Trigonal TiNbMoC2 from first principles

TiNbMoC2 was modelled from ZrNbMoC2 (R3m; itself made from Ta2VC2 by substitution) by replacing Zr by Ti.

Method
Structure relaxed by PBEsol in a DFT program. Relaxed separately: the machine-learned potential PET-OMat-S.

Computing times, on virtual CPUs of a shared Intel Xeon (Granite Rapids) server
Method | k-points | One run
PBEsol | 14×14×14 | 2.2 min on 1 CPU
r2SCAN | 14×14×14 | 2.3 min on 1 CPU
PET-OMat-S | n/a | under 1 s on 1 CPU
One run is the wall time to compute the 5-atom cell from scratch, at fixed geometry with those k-points, plus any analysis of its bands, orbitals and charges, which differs between methods.

The formation energy's elemental references include diamond-cubic C. The plasma energy is the unscreened one, from the bands' slopes on the Fermi surface, which was sampled on a fine grid of its own, and not on the k-mesh. It is not the plasmon's energy, which is shifted by transitions between bands. Among metals that have been measured, Drude fits to optical data mostly come within 10% of such values for simple and noble metals. They are up to about 40% lower for transition metals and their compounds, and lower still for strongly correlated ones. The mean over directions is a root mean square. The resistivity is only the part that phonons cause in a perfect, ordered crystal, by the Boltzmann equation with harmonic phonons and no thermal expansion. In tests, half of 39 compounds measured 1.2 to 2 times PBEsol's, in part from their defects. A third measured more, carbides often several times as much, and a few somewhat less. The mean over directions is the inverse of the mean conductivity, and is near a polycrystal's value.

Structure
The crystal is trigonal (R3m). Its primitive cell in fractional coordinates:
a, b, c = 3.086, 3.086, 7.433 Å; α, β, γ = 101.98°, 101.98°, 60°
C 0.6042 0.6042 0.8126
C 0.3946 0.3946 0.1837
Ti 0.7797 0.7797 0.3392
Nb 0.9995 0.9995 0.9985
Mo 0.222 0.222 0.6661

Stability
At 0 K, PBEsol finds no imaginary vibration in a supercell of 135 atoms.

Properties
Property | Method and value
Formation energy (eV/atom) | PBEsol gives −0.591, PET-OMat-S gives −0.529
Volume per atom (Å³) | PBEsol gives 11.91, PET-OMat-S gives 12.28
Resistivity from phonons at 300 K (mean over directions), in μΩ cm | PBEsol gives 20.3
Drude plasma energy (mean over directions), in eV | PBEsol gives 4.11

It has no band gap in PBEsol, and the states at the Fermi level are mainly Ti d and Mo d.